Trigonal CoNiIr4Si4 from first principles

This crystal was modelled from RuIr2Si2 (P-3m1) by replacing Ru by Ni, then making a 1 + 1 superlattice of Ni and Co (0001) planes (on the ordered crystal's own axes).

We optimised the atoms and lattice with plane-wave r2SCAN in our DFT code, keeping the symmetry. For comparison we relaxed it with the hybrid HSE06 (our DFT code) and PBEsol (our DFT code).

Computing times, on virtual CPUs of a shared AMD EPYC server
Method | k-points | One run
r2SCAN (our DFT code) | 9×9×3 | 36 s on 1 CPU
r2SCAN (VASP) | 9×9×3 | not given
PBEsol (our DFT code) | 9×9×3 | 21 s on 1 CPU
r2SCAN+rVV10 (our DFT code) | 9×9×3 | 29 s on 1 CPU
OFR2 (VASP) | 9×9×3 | not given
HSE06 (our DFT code) | 9×9×3 | 49 s on 6 CPUs
One run is the wall time to compute the 10-atom cell from scratch, at fixed geometry with those k-points, plus any analysis of its bands, orbitals and charges, which differs between methods.

The properties listed below are for a state with no moment on Co or Ni. HSE06 tends to make a metal's bands too wide and its moments too large, so a GGA is often nearer to measurement. The density of states is a broadened average over interpolated bands, and can be 20% or more from the value at the Fermi level itself.

The crystal is trigonal (P-3m1). Its primitive cell in fractional coordinates:
a, b, c = 3.916, 3.916, 9.992 Å; α, β, γ = 90°, 90°, 120°
Si 0.3333 0.6667 0.4071
Si 0.3333 0.6667 0.9101
Si 0.6667 0.3333 0.0899
Si 0.6667 0.3333 0.5929
Co 0 0 0
Ni 0 0 0.5
Ir 0.3333 0.6667 0.1604
Ir 0.3333 0.6667 0.6582
Ir 0.6667 0.3333 0.3418
Ir 0.6667 0.3333 0.8396

At 0 K, PBEsol finds no imaginary vibration at the zone centre.

Property | Method and value
Formation energy (eV/atom) | r2SCAN gives −0.589, HSE06 gives −0.657, PBEsol gives −0.606
Volume per atom (Å³) | r2SCAN gives 13.27, HSE06 gives 13.15, PBEsol gives 13.19
Bulk modulus (GPa) | HSE06 gives 245, PBEsol gives 240
Density of states within 0.4 eV of E_F (states/eV per atom) | r2SCAN gives 0.34, HSE06 gives 0.22, PBEsol gives 0.36
Shear modulus (GPa) | HSE06 gives 114, PBEsol gives 103
Debye temperature from elasticity (K) | HSE06 gives 423, PBEsol gives 403

It has no band gap in r2SCAN. It has none in HSE06 either.